Relaxed structures: PbCdSeTe

In PbCdSeTe, every Cd atom was replaced by Zn or Hg. Each began in the structure of PbCdSeTe, and the atoms and the lattice relaxed within its symmetry.

PbCdSeTe (P3m1), unstable to distortion according to a learned potential, relaxed in r2SCAN (VASP):
{"group": "P3m1", "cell": {"a": 4.395, "c": 8.744}, "sites": [["Cd", "1b", "1/3", "2/3", 0.4927], ["Pb", "1a", 0, 0, 0.0224], ["Se", "1a", 0, 0, 0.4053], ["Te", "1b", "1/3", "2/3", 0.8313]]}

PbCdSeTe (P3m1), unstable to distortion according to a learned potential, relaxed in revTPSS (VASP):
{"group": "P3m1", "cell": {"a": 4.395, "c": 8.748}, "sites": [["Cd", "1b", "1/3", "2/3", 0.4934], ["Pb", "1a", 0, 0, 0.0231], ["Se", "1a", 0, 0, 0.4045], ["Te", "1b", "1/3", "2/3", 0.8307]]}

PbZnSeTe (P3m1), unstable to distortion according to a learned potential, relaxed in r2SCAN (VASP) (doubtful):
{"group": "P3m1", "cell": {"a": 4.141, "c": 8.819}, "sites": [["Pb", "1a", 0, 0, 0.0175], ["Se", "1a", 0, 0, 0.4264], ["Te", "1b", "1/3", "2/3", 0.8153], ["Zn", "1b", "1/3", "2/3", 0.4924]]}

PbZnSeTe (P3m1), unstable to distortion according to a learned potential, relaxed in revTPSS (VASP):
{"group": "P3m1", "cell": {"a": 4.114, "c": 8.722}, "sites": [["Pb", "1a", 0, 0, 0.0215], ["Se", "1a", 0, 0, 0.4231], ["Te", "1b", "1/3", "2/3", 0.8139], ["Zn", "1b", "1/3", "2/3", 0.4932]]}

PbHgSeTe (P3m1), unstable to distortion according to a learned potential, relaxed in r2SCAN (VASP):
{"group": "P3m1", "cell": {"a": 4.415, "c": 8.811}, "sites": [["Hg", "1b", "1/3", "2/3", 0.491], ["Pb", "1a", 0, 0, 0.0211], ["Se", "1a", 0, 0, 0.4067], ["Te", "1b", "1/3", "2/3", 0.833]]}

PbHgSeTe (P3m1), unstable to distortion according to a learned potential, relaxed in revTPSS (VASP):
{"group": "P3m1", "cell": {"a": 4.422, "c": 8.788}, "sites": [["Hg", "1b", "1/3", "2/3", 0.4919], ["Pb", "1a", 0, 0, 0.0219], ["Se", "1a", 0, 0, 0.4056], ["Te", "1b", "1/3", "2/3", 0.8323]]}

PbZnSeTe (P3m1), held on the lattice of PbCdSeTe, relaxed in r2SCAN (VASP):
{"group": "P3m1", "cell": {"a": 4.395, "c": 8.742}, "sites": [["Pb", "1a", 0, 0, 0.0107], ["Se", "1a", 0, 0, 0.4319], ["Te", "1b", "1/3", "2/3", 0.8187], ["Zn", "1b", "1/3", "2/3", 0.4904]]}

PbZnSeTe (P3m1), held on the lattice of PbCdSeTe, relaxed in PBEsol (GPAW):
{"group": "P3m1", "cell": {"a": 4.337, "c": 8.608}, "sites": [["Pb", "1a", 0, 0, 0.0136], ["Se", "1a", 0, 0, 0.4289], ["Te", "1b", "1/3", "2/3", 0.8178], ["Zn", "1b", "1/3", "2/3", 0.4913]]}

PbZnSeTe (P3m1), held on the lattice of PbCdSeTe, relaxed in revTPSS (VASP):
{"group": "P3m1", "cell": {"a": 4.395, "c": 8.747}, "sites": [["Pb", "1a", 0, 0, 0.0112], ["Se", "1a", 0, 0, 0.4318], ["Te", "1b", "1/3", "2/3", 0.818], ["Zn", "1b", "1/3", "2/3", 0.4907]]}
